Relaxed structures: Ba2SrV2O8

One point defect at a time was put into Ba2SrV2O8: O vacancy (2-fold site); O interstitial. The perfect cell has 26 atoms. Its lattice was held, and the atoms relaxed.

Ba2SrV2O8 (R-3m), relaxed in PBEsol+U (SIESTA):
{"group": "R-3m", "cell": {"a": 5.72, "c": 21.022}, "sites": [["Ba", "6c", 0, 0, 0.2036], ["O", "6c", 0, 0, 0.3233], ["O", "18h", 0.0029, 0.5015, 0.2353], ["Sr", "3a", 0, 0, 0], ["V", "6c", 0, 0, 0.4042]]}

A neutral O vacancy (2-fold site) in Ba2SrV2O8 (R-3m), 26-atom cell, relaxed in HSE06 (VASP) (doubtful: the cell's symmetry or starting geometry may have kept it from a lower structure):
25
Lattice="-5.7623 0 0 -2.8811 -4.9903 0 0 3.3269 13.9716" pbc="T T T"
O -5.762 -3.327 0.191
V -2.881 -1.663 1.499
O -2.881 -3.281 2.069
O -4.282 -0.855 2.069
O -1.48 -0.855 2.069
Ba -5.762 -3.327 2.709
Ba -5.762 0 4.301
O -7.239 -2.474 4.947
O -4.285 -2.474 4.947
O -2.881 -0.042 4.947
V -2.881 -1.663 5.499
Sr -2.881 1.663 7.035
O -2.881 -1.663 7.162
V -5.762 0 8.591
O -5.762 -1.667 8.958
O -4.319 0.833 8.958
O -1.443 0.833 8.958
Ba -2.881 -1.663 9.683
Ba -2.881 1.663 11.213
O -7.164 -0.81 11.933
O -4.36 -0.81 11.933
O -5.762 1.619 11.933
V -5.762 0 12.485
O -2.881 1.663 13.798
Sr -2.881 -1.663 13.956

A neutral O vacancy (2-fold site) in Ba2SrV2O8 (R-3m), 26-atom cell, relaxed in PBEsol (VASP) (doubtful: the cell's symmetry or starting geometry may have kept it from a lower structure):
25
Lattice="-5.697 0 0 -2.8485 -4.9337 0 0 3.2892 13.9304" pbc="T T T"
Sr 0 0 0.002
O -5.697 -3.289 0.206
V -2.849 -1.645 1.5
O -2.848 -3.269 2.077
O -4.255 -0.832 2.077
O -1.442 -0.832 2.077
Ba -5.697 -3.289 2.713
Ba -5.697 0 4.299
O -7.137 -2.458 4.913
O -4.257 -2.458 4.913
O -2.849 -0.018 4.913
V -2.848 -1.645 5.486
Sr -2.848 1.645 6.965
O -2.849 -1.645 7.165
V -5.697 0 8.538
O -5.697 -1.654 8.948
O -4.265 0.827 8.948
O -1.432 0.827 8.948
Ba -2.848 -1.645 9.663
Ba -2.848 1.645 11.197
O -7.106 -0.813 11.883
O -4.288 -0.813 11.883
O -5.697 1.627 11.883
V -5.697 0 12.445
O -2.848 1.645 13.739

A neutral O vacancy (2-fold site) in Ba2SrV2O8 (R-3m), 26-atom cell, relaxed in r2SCAN (VASP) (doubtful: the cell's symmetry or starting geometry may have kept it from a lower structure):
25
Lattice="-5.7477 0 0 -2.8738 -4.9777 0 0 3.3184 14.037" pbc="T T T"
O -5.748 -3.318 0.202
V -2.874 -1.659 1.506
O -2.874 -3.286 2.083
O -4.282 -0.846 2.083
O -1.465 -0.846 2.083
Ba -5.748 -3.318 2.731
Ba -5.748 0 4.33
O -7.21 -2.474 4.963
O -4.285 -2.474 4.963
O -2.874 -0.03 4.963
V -2.874 -1.659 5.529
Sr -2.874 1.659 7.041
O -2.874 -1.659 7.208
V -5.748 0 8.607
O -5.748 -1.665 9.006
O -4.306 0.832 9.006
O -1.442 0.832 9.006
Ba -2.874 -1.659 9.733
Ba -2.874 1.659 11.275
O -7.157 -0.814 11.983
O -4.338 -0.814 11.983
O -5.748 1.628 11.983
V -5.748 0 12.546
O -2.874 1.659 13.851
Sr -2.874 -1.659 14.034

A neutral O vacancy (2-fold site) in Ba2SrV2O8 (R-3m), 26-atom cell, relaxed in PBEsol+U (SIESTA) (doubtful: the cell's symmetry or starting geometry may have kept it from a lower structure):
25
Lattice="-5.7204 0 0 -2.8602 -4.954 0 0 3.3027 14.0149" pbc="T T T"
O -5.72 -3.303 0.202
V -2.86 -1.651 1.515
O -2.86 -3.29 2.097
O -4.279 -0.832 2.097
O -1.441 -0.832 2.097
Ba -5.72 -3.303 2.713
Ba -5.72 0 4.33
O -7.158 -2.473 4.945
O -4.283 -2.473 4.945
O -2.86 -0.008 4.945
V -2.86 -1.651 5.506
Sr -2.86 1.651 7.047
O -2.86 -1.651 7.195
V -5.72 0 8.636
O -5.72 -1.691 8.992
O -4.256 0.846 8.992
O -1.465 0.846 8.992
Ba -2.86 -1.651 9.708
Ba -2.86 1.651 11.253
O -7.142 -0.821 11.952
O -4.299 -0.821 11.952
O -5.72 1.641 11.952
V -5.72 0 12.512
O -2.86 1.651 13.829
Sr -2.86 -1.651 14.005

A neutral O interstitial in Ba2SrV2O8 (R-3m), 26-atom cell, spin-polarized, relaxed in HSE06 (VASP):
{"group": "R-3m", "cell": {"a": 5.762, "c": 41.915}, "sites": [["Ba", "6c", 0, 0, 0.1491], ["Ba", "6c", 0, 0, 0.3531], ["O", "3a", 0, 0, 0], ["O", "6c", 0, 0, 0.0893], ["O", "6c", 0, 0, 0.4127], ["O", "18h", 0.0024, 0.5012, 0.3719], ["O", "18h", 0.01, 0.505, 0.1327], ["Sr", "6c", 0, 0, 0.248], ["V", "6c", 0, 0, 0.0495], ["V", "6c", 0, 0, 0.4526]]}

A neutral O interstitial in Ba2SrV2O8 (R-3m), 26-atom cell, spin-polarized, relaxed in PBEsol (VASP):
{"group": "R-3m", "cell": {"a": 5.697, "c": 41.791}, "sites": [["Ba", "6c", 0, 0, 0.1488], ["Ba", "6c", 0, 0, 0.3524], ["O", "3a", 0, 0, 0], ["O", "6c", 0, 0, 0.089], ["O", "6c", 0, 0, 0.4121], ["O", "18h", 0.005, 0.5025, 0.1329], ["O", "18h", 0.0101, 0.5051, 0.3715], ["Sr", "6c", 0, 0, 0.2478], ["V", "6c", 0, 0, 0.0485], ["V", "6c", 0, 0, 0.4525]]}

A neutral O interstitial in Ba2SrV2O8 (R-3m), 26-atom cell, spin-polarized, relaxed in r2SCAN (VASP):
{"group": "R-3m", "cell": {"a": 5.748, "c": 42.111}, "sites": [["Ba", "6c", 0, 0, 0.1474], ["Ba", "6c", 0, 0, 0.3511], ["O", "3b", 0, 0, 0.5], ["O", "6c", 0, 0, 0.0877], ["O", "6c", 0, 0, 0.411], ["O", "18h", 0.0067, 0.5034, 0.8717], ["O", "18h", 0.0075, 0.5037, 0.6327], ["Sr", "6c", 0, 0, 0.2521], ["V", "6c", 0, 0, 0.0476], ["V", "6c", 0, 0, 0.4511]]}

A neutral O interstitial in Ba2SrV2O8 (R-3m), 26-atom cell, spin-polarized, relaxed in PBEsol+U (SIESTA):
{"group": "R-3m", "cell": {"a": 5.72, "c": 42.045}, "sites": [["Ba", "6c", 0, 0, 0.1485], ["Ba", "6c", 0, 0, 0.3526], ["O", "3a", 0, 0, 0], ["O", "6c", 0, 0, 0.0889], ["O", "6c", 0, 0, 0.4123], ["O", "18h", 0.0035, 0.5017, 0.133], ["O", "18h", 0.0118, 0.5059, 0.3714], ["Sr", "6c", 0, 0, 0.2478], ["V", "6c", 0, 0, 0.0482], ["V", "6c", 0, 0, 0.4526]]}
